Crystal record: YIn3C3 (P63/mmc)

This crystal was built from ScGa3C3 (P63/mmc; itself made from ScAl3C3 by substitution) by replacing Ga by In, then replacing Sc by Y.

Method
We optimised the atoms and lattice with plane-wave PBEsol in our DFT code, keeping the symmetry. We then ran G0W0@r2SCAN (VASP) on the result. For comparison we relaxed it with the machine-learned potential PET-OMat-S.

Computing times, on virtual CPUs of a shared Intel Xeon server
Method | k-points | One run
PBEsol (our DFT code) | 10×10×2 | 4 min on 1 CPU
HISS (our DFT code) | 10×10×2 | 4.9 min on 16 CPUs
HSE06 (our DFT code) | 10×10×2 | 2.7 min on 16 CPUs
G0W0@r2SCAN (VASP) | 5×5×1 | not given
evGW0@r2SCAN (VASP) | 4×4×1 | not given
PET-OMat-S | n/a | under 1 s on 1 CPU
One run is the wall time to compute the 14-atom cell from scratch, at fixed geometry with those k-points, plus any analysis of its bands, orbitals and charges, which differs between methods.

The G0W0@r2SCAN gap is rough, as its basis and k-mesh aren't fully converged. The formation energy's elemental references include diamond-cubic C.

Structure
{"space_group": "P63/mmc (No. 194)", "abc_angstrom": [3.703, 3.703, 18.849], "angles": [90, 90, 120], "sites": [["C", "2c", 0.3333, 0.6667, 0.25], ["C", "4f", 0.6667, 0.3333, 0.0762], ["Y", "2a", 0, 0, 0], ["In", "4f", 0.3333, 0.6667, 0.1239], ["In", "2d", 0.6667, 0.3333, 0.25]]}

Properties
Property | Method and value
Band gap (eV) | PBEsol gives 0.42, G0W0@r2SCAN gives 0.95
Formation energy (eV/atom) | PBEsol gives 0.466, PET-OMat-S gives 0.482
Volume per atom (Å³) | PBEsol gives 15.99, PET-OMat-S gives 16.64
Bulk modulus (GPa) | PBEsol gives 122, PET-OMat-S gives 106
Harmonic-mean electron mass (m_e) | PBEsol gives 0.080

In PBEsol the gap is direct; the valence edge is mainly C p; the conduction edge is mainly C s and In s. The self-consistent evGW0@r2SCAN in the program VASP gives a band gap of 0.95 eV. The hybrid HISS in our DFT code disagrees on the band gap, giving 1.60 eV.

Stability
At 0 K, PET-OMat-S finds no imaginary vibration in a supercell of 56 atoms. In PBEsol it is unstable against its elements.